BaSiO3 (Amm2)

The starting structure is that of BaTiO3 (Amm2), with Ti replaced by Si.

Method
Structure relaxed by PBEsol in the program VASP. Also run on that structure: the hybrid PBE0@PBE (GPAW). Relaxed separately: the machine-learned potential MACE-MPA-0.

Computing times, on virtual CPUs of a shared server
Method | k-points | One run
PBEsol (VASP) | 9×6×6 | not given
PBE0@PBE (GPAW) | 5×4×4 | 2 min on 2 CPUs
MACE-MPA-0 | n/a | under 1 s on 1 CPU
One run is the wall time to compute the 5-atom cell from scratch, at fixed geometry with those k-points, plus any analysis of its bands, orbitals and charges, which differs between methods.

Structure
Orthorhombic, Amm2 (No. 38), with a = 3.192 Å, b = 6.334 Å, c = 6.505 Å
O 4e (1/2, 0.289, 0.211), 2a (0, 0, 0.457)
Si 2b (1/2, 0, 0.571)
Ba 2a (0, 0, 0.030)

Si has 4 O at 1.62 to 1.76 Å.

Properties
Band gap (eV): PBEsol gives 3.03, PBE0@PBE gives 5.69
Formation energy (eV/atom): PBEsol gives −2.782, MACE-MPA-0 gives −2.811
Volume per atom (Å³): PBEsol gives 13.15, MACE-MPA-0 gives 13.95
Mean static permittivity: PBEsol gives 11.9
Bulk modulus (GPa): PBEsol gives 96, MACE-MPA-0 gives 82
Harmonic-mean electron mass (m_e): PBEsol gives 0.425
Harmonic-mean hole mass (m_e): PBEsol gives 1.70
Long-wavelength refractive index: PBEsol gives 1.95
Shear modulus (GPa): PBEsol gives 55, MACE-MPA-0 gives 50
Debye temperature from elasticity (K): PBEsol gives 448, MACE-MPA-0 gives 430
Highest TO phonon at Γ (cm⁻¹): PBEsol gives 940, MACE-MPA-0 gives 934

In PBEsol the gap is indirect; the valence edge is mainly O p. mBJ in the program VASP has no result, as it failed a test of convergence.

Stability
At 0 K, PBEsol finds no imaginary vibration at the zone centre.